Relaxed structures: Bi5SbS4Te5

Sheets with different numbers of layers were taken from layered Bi5SbS4Te5, stacked as in the bulk. Each sheet stands free in vacuum, and its atoms and in-plane lattice relaxed.

Bi5SbS4Te5 (Cm), relaxed in rVV10:
{"group": "Cm", "cell": {"a": 20.195, "b": 4.3, "c": 13.85, "beta": 127.35}, "sites": [["Bi", "2a", 0.0385, 0.5, 0.8647], ["Bi", "2a", 0.1279, 0, 0.4716], ["Bi", "2a", 0.2064, 0, 0.1961], ["Bi", "2a", 0.2944, 0.5, 0.7986], ["Bi", "2a", 0.4653, 0, 0.1526], ["S", "2a", 0.1233, 0.5, 0.5969], ["S", "2a", 0.2108, 0.5, 0.0703], ["S", "2a", 0.3737, 0, 0.3953], ["S", "2a", 0.4608, 0.5, 0.281], ["Sb", "2a", 0.3676, 0.5, 0.5153], ["Te", "2a", 0.0547, 0, 0.7197], ["Te", "2a", 0.1675, 0.5, 0.3342], ["Te", "2a", 0.2738, 0, 0.9386], ["Te", "2a", 0.3385, 0, 0.6596], ["Te", "2a", 0.4965, 0.5, 0.0055]]}

A sheet of Bi5SbS4Te5 (Cm), 1 layer, relaxed in r2SCAN+D3(BJ):
15
Lattice="11.0823 0.0032 0 -0.7944 4.117 0 0 0 20.7911" pbc="T T F"
Te 7.866 3.653 6.501
S 0.838 2.297 6.915
S 4.772 0.921 6.995
Bi 9.562 1.845 8.238
Bi 2.384 0.46 8.271
Sb 5.48 3.193 8.28
Te 7.105 1.371 10.267
Te 3.184 2.749 10.376
Te 0.016 0.003 10.456
Bi 4.748 0.916 12.506
Bi 0.856 2.3 12.521
Bi 7.808 3.642 12.505
S 2.454 0.474 13.86
S 5.494 3.195 13.864
Te 9.447 1.823 14.285

A sheet of Bi5SbS4Te5 (Cm), 1 layer, relaxed in rVV10:
15
Lattice="11.2699 0.0031 0 -0.8079 4.187 0 0 0 20.7911" pbc="T T F"
Te 8.009 3.717 6.435
S 4.844 0.935 6.923
S 0.852 2.336 6.853
Bi 2.426 0.468 8.227
Bi 9.731 1.878 8.203
Sb 5.572 3.247 8.231
Te 7.225 1.394 10.266
Te 3.234 2.796 10.377
Te 0.016 0.003 10.463
Bi 4.827 0.931 12.549
Bi 7.942 3.704 12.542
Bi 0.869 2.339 12.568
S 2.494 0.481 13.926
S 5.588 3.25 13.924
Te 9.606 1.853 14.353

A sheet of Bi5SbS4Te5 (Cm), 2 layers, relaxed in r2SCAN+D3(BJ):
30
Lattice="11.0966 0.0026 0 -0.7956 4.1234 0 0 0 30.7717" pbc="T T F"
Te 7.879 3.659 6.444
S 4.768 0.92 6.921
S 0.83 2.299 6.852
Bi 2.382 0.46 8.194
Bi 9.569 1.846 8.184
Sb 5.477 3.195 8.205
Te 7.099 1.37 10.19
Te 3.183 2.753 10.295
Te 0.02 0.004 10.406
Bi 4.731 0.913 12.421
Bi 7.824 3.648 12.406
Bi 0.876 2.308 12.472
S 2.46 0.475 13.82
S 5.477 3.195 13.767
Te 9.471 1.828 14.188
Te 6.783 1.309 16.582
S 2.908 2.7 17.018
S 10.094 4.086 16.983
Sb 4.398 0.849 18.315
Bi 0.543 2.243 18.332
Bi 7.699 3.624 18.316
Te 5.239 3.149 20.299
Te 2.112 0.408 20.439
Te 9.251 1.785 20.512
Bi 6.749 1.302 22.544
Bi 2.888 2.696 22.564
Bi 10.092 4.086 22.574
S 4.432 0.855 23.908
S 0.594 2.253 23.912
Te 7.583 3.602 24.325

A sheet of Bi5SbS4Te5 (Cm), 2 layers, relaxed in rVV10:
30
Lattice="11.3065 0.003 0 -0.8105 4.2008 0 0 0 30.7717" pbc="T T F"
Te 8.037 3.729 6.425
S 0.838 2.34 6.834
S 4.836 0.933 6.888
Bi 2.424 0.468 8.183
Bi 9.751 1.881 8.195
Sb 5.571 3.253 8.192
Te 7.222 1.393 10.219
Te 3.236 2.803 10.332
Te 0.017 0.003 10.464
Bi 4.808 0.928 12.499
Bi 7.972 3.717 12.472
Bi 0.903 2.353 12.563
S 2.506 0.484 13.942
S 5.567 3.253 13.87
Te 9.651 1.862 14.284
Te 6.927 1.337 16.487
S 2.95 2.748 16.889
S 10.298 4.166 16.877
Sb 4.468 0.862 18.218
Bi 0.566 2.288 18.251
Bi 7.851 3.694 18.257
Te 5.338 3.208 20.246
Te 2.154 0.416 20.405
Te 9.441 1.822 20.491
Bi 6.883 1.328 22.534
Bi 2.944 2.747 22.575
Bi 10.291 4.164 22.587
S 4.527 0.873 23.923
S 0.616 2.297 23.944
Te 7.725 3.669 24.343
